Relaxed structures: SnSSe

In a sheet of SnSSe, every Sn atom was replaced by Ti or Ge. Each began in the structure of SnSSe, and the atoms and the in-plane lattice relaxed within its symmetry.

A sheet of GeSSe, relaxed in PBEsol (GPAW):
6
Lattice="6.0345 0 0 0 3.4744 0 0 0 16.0483" pbc="T T F"
Se 0.523 1.737 6.502
S 3.565 0 6.645
Ge 5.522 0 8.038
Ge 2.571 1.737 8.01
S 4.528 1.737 9.403
Se 1.536 0 9.546

A sheet of TiSSe, held on the lattice of SnSSe, relaxed in PBEsol (GPAW):
6
Lattice="6.4335 0 0 0 3.7236 0 0 0 16.2401" pbc="T T F"
Se 0.588 1.862 6.701
S 3.73 0 6.851
Ti 5.798 0 7.973
Ti 2.83 1.862 8.264
S 4.899 1.862 9.386
Se 1.607 0 9.535
